Relaxed structures: ScZr2Au6

Films of ScZr2Au6 with (100) faces were cut to different thicknesses. Each has the bulk's composition, and bare surfaces. Indices refer to the conventional cell of the ordered crystal (C2/m). The in-plane lattice was held at the bulk's, and all atoms relaxed.

The (100) surface of ScZr2Au6 (C2/m), 4.3 Å film, relaxed in r2SCAN:
18
Lattice="15.5191 0 0 0 5.0121 0 0 0 16.6196" pbc="T T F"
Au 2.334 4.812 6.586
Au 13.185 4.812 6.586
Au 0 1.407 6.879
Sc 7.76 2.072 7.067
Zr 4.905 3.856 7.409
Zr 10.614 3.856 7.409
Au 7.76 4.603 7.96
Au 2.427 2.339 8.074
Au 13.092 2.339 8.074
Au 5.332 1.375 8.545
Au 10.187 1.375 8.545
Au 0 4.124 8.66
Zr 2.854 4.871 9.21
Zr 12.665 4.871 9.21
Sc 0 1.643 9.552
Au 7.76 2.307 9.741
Au 5.425 3.914 10.033
Au 10.094 3.914 10.033

The (100) surface of ScZr2Au6 (C2/m), 4.3 Å film, relaxed in PBEsol:
18
Lattice="15.3096 0 0 0 4.9773 0 0 0 16.6196" pbc="T T F"
Au 2.227 4.754 6.645
Au 13.082 4.754 6.645
Au 0 1.486 6.919
Sc 7.655 2.102 7.06
Zr 4.846 3.864 7.389
Zr 10.464 3.864 7.389
Au 7.655 4.621 8.033
Au 2.45 2.291 8.071
Au 12.859 2.291 8.071
Au 5.205 1.398 8.549
Au 10.105 1.398 8.549
Au 0 4.045 8.587
Zr 2.809 4.802 9.231
Zr 12.501 4.802 9.231
Sc 0 1.587 9.56
Au 7.655 2.203 9.701
Au 5.428 3.912 9.974
Au 9.882 3.912 9.974

The (100) surface of ScZr2Au6 (C2/m), 6.5 Å film, relaxed in r2SCAN:
27
Lattice="15.5191 0 0 0 5.0121 0 0 0 18.7798" pbc="T T F"
Au 2.685 4.966 6.62
Au 12.834 4.966 6.62
Au 0 2.384 6.674
Sc 7.76 1.218 7.39
Zr 5.102 3.776 7.407
Zr 10.417 3.776 7.407
Au 2.538 2.448 7.874
Au 12.981 2.448 7.874
Au 0 4.96 7.939
Au 5.232 1.261 8.543
Au 10.287 1.261 8.543
Au 7.76 3.727 8.508
Sc 0 2.476 9.39
Zr 2.577 4.982 9.39
Zr 12.942 4.982 9.39
Au 5.232 3.692 10.236
Au 10.287 3.692 10.236
Au 7.76 1.226 10.272
Au 0 5.005 10.841
Au 2.538 2.504 10.905
Au 12.981 2.504 10.905
Zr 5.102 1.177 11.373
Zr 10.417 1.177 11.373
Sc 7.76 3.735 11.39
Au 0 2.569 12.106
Au 2.685 4.999 12.16
Au 12.834 4.999 12.16

The (100) surface of ScZr2Au6 (C2/m), 6.5 Å film, relaxed in PBEsol:
27
Lattice="15.3096 0 0 0 4.9773 0 0 0 18.7798" pbc="T T F"
Au 2.613 4.947 6.645
Au 12.697 4.947 6.645
Au 0 2.355 6.709
Sc 7.655 1.211 7.379
Zr 5.029 3.758 7.404
Zr 10.28 3.758 7.404
Au 2.521 2.438 7.885
Au 12.789 2.438 7.885
Au 0 4.911 7.95
Au 7.655 3.701 8.539
Au 5.153 1.257 8.557
Au 10.157 1.257 8.557
Sc 0 2.459 9.39
Zr 2.54 4.948 9.39
Zr 12.77 4.948 9.39
Au 7.655 1.217 10.241
Au 5.153 3.662 10.223
Au 10.157 3.662 10.223
Au 0 0.007 10.83
Au 2.521 2.48 10.895
Au 12.789 2.48 10.895
Zr 5.029 1.161 11.376
Zr 10.28 1.161 11.376
Sc 7.655 3.708 11.401
Au 0 2.563 12.071
Au 2.613 4.949 12.135
Au 12.697 4.949 12.135

The (100) surface of ScZr2Au6 (C2/m), 8.6 Å film, relaxed in r2SCAN:
36
Lattice="15.5191 0 0 0 5.0121 0 0 0 20.9399" pbc="T T F"
Au 2.66 4.886 6.548
Au 12.859 4.886 6.548
Au 0 2.214 6.608
Sc 7.76 1.357 7.414
Zr 5.114 3.836 7.453
Zr 10.405 3.836 7.453
Au 2.545 2.373 7.834
Au 12.974 2.373 7.834
Au 0 4.777 7.85
Au 7.76 3.868 8.547
Au 5.231 1.325 8.596
Au 10.288 1.325 8.596
Sc 0 2.309 9.318
Zr 2.549 4.893 9.3
Zr 12.97 4.893 9.3
Au 7.76 1.381 10.193
Au 5.201 3.815 10.196
Au 10.318 3.815 10.196
Au 2.559 2.376 10.744
Au 12.96 2.376 10.744
Au 0 4.81 10.747
Zr 5.21 1.298 11.639
Zr 10.309 1.298 11.639
Sc 7.76 3.882 11.622
Au 2.528 4.866 12.344
Au 12.991 4.866 12.344
Au 0 2.323 12.393
Au 7.76 1.414 13.089
Au 5.214 3.818 13.106
Au 10.305 3.818 13.106
Zr 2.645 2.355 13.487
Zr 12.874 2.355 13.487
Sc 0 4.834 13.526
Au 7.76 3.977 14.332
Au 5.099 1.305 14.392
Au 10.42 1.305 14.392

The (100) surface of ScZr2Au6 (C2/m), 8.6 Å film, relaxed in PBEsol:
36
Lattice="15.3096 0 0 0 4.9773 0 0 0 20.9399" pbc="T T F"
Au 2.528 4.909 6.608
Au 12.782 4.909 6.608
Au 0 1.96 6.69
Sc 7.655 1.419 7.376
Zr 5.004 3.818 7.433
Zr 10.306 3.818 7.433
Au 2.5 2.395 7.882
Au 12.81 2.395 7.882
Au 0 4.526 7.941
Au 7.655 3.919 8.511
Au 5.146 1.32 8.59
Au 10.163 1.32 8.59
Zr 2.523 4.871 9.337
Zr 12.787 4.871 9.337
Sc 0 2.168 9.392
Au 7.655 1.481 10.133
Au 5.139 3.776 10.161
Au 10.17 3.776 10.161
Au 2.516 2.372 10.779
Au 12.794 2.372 10.779
Au 0 4.667 10.806
Sc 7.655 3.98 11.548
Zr 5.132 1.277 11.602
Zr 10.177 1.277 11.602
Au 2.508 4.828 12.35
Au 12.801 4.828 12.35
Au 0 2.229 12.429
Au 7.655 1.622 12.999
Au 5.155 3.754 13.057
Au 10.155 3.754 13.057
Zr 2.651 2.33 13.507
Zr 12.658 2.33 13.507
Sc 0 4.729 13.564
Au 7.655 4.188 14.25
Au 5.127 1.239 14.332
Au 10.183 1.239 14.332
